Monoclinic Ag7Au from first principles

This crystal was modelled from Ag7Cu (C2/m) by replacing Cu by Au.

The DFT code relaxed the cell in r2SCAN, with the DFT code's soft PAW datasets, plane waves to 500 eV, Gaussian smearing of 0.1 eV. A copy was also relaxed with the hybrid HSE06, PBEsol and the machine-learned potential SevenNet-0.

Computing times, on virtual CPUs of a shared AMD EPYC server
Method | k-points | One run
r2SCAN | 13×13×4 | 86 s on 2 CPUs
PBEsol | 13×13×4 | 96 s on 1 CPU
r2SCAN+rVV10 | 13×13×4 | 56 s on 2 CPUs
HSE06 | 11×11×3 | 52 s on 12 CPUs
HISS | 11×11×3 | 51 s on 12 CPUs
SevenNet-0 | n/a | under 1 s on 1 CPU
One run is the wall time to compute the 8-atom cell from scratch, at fixed geometry with those k-points, plus any analysis of its bands, orbitals and charges, which differs between methods.

HSE06 tends to make a metal's bands too wide and its moments too large, so a GGA is often nearer to measurement. The density of states is a broadened average over interpolated bands, and can be 20% or more from the value at the Fermi level itself.

Property | r2SCAN | HSE06 | PBEsol | SevenNet-0
Formation energy (eV/atom) | −0.026 | −0.023 | −0.019 | −0.018
Volume per atom (Å³) | 17.31 | 17.69 | 16.68 | 18.08
Bulk modulus (GPa) | 109 | n/a | 126 | 95
Density of states at E_F (states/eV per atom) | 0.23 | 0.21 | 0.24 | n/a
Shear modulus (GPa) | 31 | n/a | 36 | 15
Debye temperature from elasticity (K) | 213 | n/a | 230 | 149
Highest phonon at Γ (cm⁻¹) | n/a | n/a | 176 | 151

It has no band gap in r2SCAN. It has none in HSE06 or HISS either.

At 0 K, PBEsol finds no imaginary vibration at the zone centre.

The crystal is monoclinic, C2/m (No. 12), with a = 9.646 Å, b = 2.878 Å, c = 10.120 Å, β = 99.7°. Its sites are Au 2a (0, 0, 0); Ag 2c (0, 0, 1/2), 4i (0.250, 0, 0.3754), 4i (0.749, 0, 0.1257), 4i (0.499, 0, 0.2505).